Crystal record: AuAlPCl (R3m)

This crystal was built from AuAlPBr (R3m; itself made from MgS by substitution) by replacing Br by Cl.

GPAW relaxed the cell in PBE+D3(BJ), with GPAW's PBE PAW data sets, plane waves to 550 eV, Gaussian smearing of 0.1 eV, D3(BJ) dispersion.

Computing times, on virtual CPUs of a shared server
Method | k-points | One run
PBE+D3(BJ) (GPAW) | 11×11×11 | 3.2 min on 2 CPUs
r2SCAN (VASP) | 11×11×11 | not given
One run is the wall time to compute the 4-atom cell from scratch, at fixed geometry with those k-points, plus any analysis of its bands, orbitals and charges, which differs between methods.

A machine-learned potential finds that this structure, once disturbed, distorts and gains at least 171 meV per atom. The density of states is a broadened average over interpolated bands, and can be 20% or more from the value at the Fermi level itself. The formation energy's elemental references include orthorhombic P. The Fermi velocity is from interpolated bands, which at times puts it 10 to 20% too low.

Formation energy (eV/atom): PBE+D3(BJ) gives −0.288
Volume per atom (Å³): PBE+D3(BJ) gives 19.27
Density of states at E_F (states/eV per atom): PBE+D3(BJ) gives 0.25
Mean Fermi velocity (10⁵ m/s): PBE+D3(BJ) gives 4.5

It has no band gap in PBE+D3(BJ), and the states at the Fermi level are mainly P p and Au d.

The crystal is trigonal (R3m). Its primitive cell in extended XYZ format, in Å:
4
Lattice="-3.6702 0 0 1.8351 -3.1785 0 1.8351 1.0595 6.6085" pbc="T T T"
Al 0 -2.119 6.298
P 0 0 5.156
Cl 0 -2.119 1.311
Au 1.835 -1.059 3.757